Relaxed structures: MgTe

Biaxial strain was applied to MgTe in the (0001) plane. Positive strain is tensile. The atoms and the rest of the lattice relaxed, so that the only stress is the imposed one.

MgTe (P63mc), +2% biaxial strain in the (0001) plane, relaxed in PBE (VASP):
{"group": "P6_3mc", "cell": {"a": 4.699, "c": 7.375}, "sites": [["Mg", "2b", "1/3", "2/3", 0.0067], ["Te", "2b", "1/3", "2/3", 0.6233]]}

MgTe (P63mc), +2% biaxial strain in the (0001) plane, other dimensions held, relaxed in PBE (VASP):
{"group": "P6_3mc", "cell": {"a": 4.699, "c": 7.499}, "sites": [["Mg", "2b", "1/3", "2/3", 0.005], ["Te", "2b", "1/3", "2/3", 0.625]]}
